La3ScAl2O9 (Cmmm)

This crystal was derived from La3FeAl2O9 (Cmmm; itself made from LaAlO3 by substitution) by replacing Fe by Sc.

How was it computed?
Structure relaxed by PBEsol in the program VASP. Also run on that structure: r2SCAN+rVV10 (VASP). Relaxed separately: the machine-learned potential MACE-MPA-0.

Computing times, on virtual CPUs of a shared Intel Xeon server
Method | k-points | One run
PBEsol (VASP) | 6×6×8 | 3.6 min on 8 CPUs
r2SCAN+rVV10 (VASP) | 6×6×8 | 7.4 min on 16 CPUs
MACE-MPA-0 | n/a | under 1 s on 1 CPU
One run is the wall time to compute the 15-atom cell from scratch, at fixed geometry with those k-points, plus any analysis of its bands, orbitals and charges, which differs between methods.

A machine-learned potential finds that this structure, once disturbed, distorts and gains at least 21 meV per atom.

Where are the atoms?
The crystal is orthorhombic (Cmmm). Its primitive cell in extended XYZ format, in Å:
15
Lattice="-8.1531 2.7146 0 8.1531 2.7146 0 0 0 -3.8929" pbc="T T T"
O 0 0 -1.946
O 1.442 1.429 0
O 1.442 4 0
O 2.812 2.715 -1.946
O -4.077 1.357 0
O 4.077 1.357 0
O -2.812 2.715 -1.946
O -1.442 4 0
O -1.442 1.429 0
Al 2.766 2.715 0
Al -2.766 2.715 0
Sc 0 0 0
La -5.368 2.715 -1.946
La 5.368 2.715 -1.946
La 0 2.715 -1.946

Sc has 6 O at 1.95 to 2.03 Å; Al has 6 O at 1.85 to 1.95 Å.

What is known of its stability?
At 0 K, MACE-MPA-0 finds it unstable, with imaginary vibration at the zone centre (down to 100i cm⁻¹).

What does the calculation predict?
Band gap (eV): PBEsol gives 3.06, r2SCAN+rVV10 gives 3.60
Formation energy (eV/atom): PBEsol gives −3.444
Volume per atom (Å³): PBEsol gives 11.49, MACE-MPA-0 gives 11.86
Harmonic-mean electron mass (m_e): PBEsol gives 0.549

In PBEsol the gap is indirect; the valence edge is mainly O p; the conduction edge is mainly La d.